Relaxed structures: SnReS3Se

Hydrostatic pressure was applied to SnReS3Se. The atoms and the lattice relaxed at each pressure.

SnReS3Se (P3m1), at 0.5 GPa, spin-polarized, relaxed in rVV10 (VASP):
{"group": "P3m1", "cell": {"a": 3.621, "c": 11.525}, "sites": [["Re", "1c", "2/3", "1/3", 0.1245], ["S", "1a", 0, 0, 0.0108], ["S", "1b", "1/3", "2/3", 0.2382], ["S", "1c", "2/3", "1/3", 0.7634], ["Se", "1a", 0, 0, 0.4826], ["Sn", "1b", "1/3", "2/3", 0.6305]]}

SnReS3Se (P3m1), at 1 GPa, spin-polarized, relaxed in rVV10 (VASP):
{"group": "P3m1", "cell": {"a": 3.614, "c": 11.433}, "sites": [["Re", "1c", "2/3", "1/3", 0.1245], ["S", "1a", 0, 0, 0.0097], ["S", "1b", "1/3", "2/3", 0.2393], ["S", "1c", "2/3", "1/3", 0.7645], ["Se", "1a", 0, 0, 0.4815], ["Sn", "1b", "1/3", "2/3", 0.6306]]}

SnReS3Se (P3m1), at 1.5 GPa, spin-polarized, relaxed in rVV10 (VASP):
{"group": "P3m1", "cell": {"a": 3.608, "c": 11.354}, "sites": [["Re", "1c", "2/3", "1/3", 0.1247], ["S", "1a", 0, 0, 0.0089], ["S", "1b", "1/3", "2/3", 0.2403], ["S", "1c", "2/3", "1/3", 0.7653], ["Se", "1a", 0, 0, 0.4804], ["Sn", "1b", "1/3", "2/3", 0.6305]]}
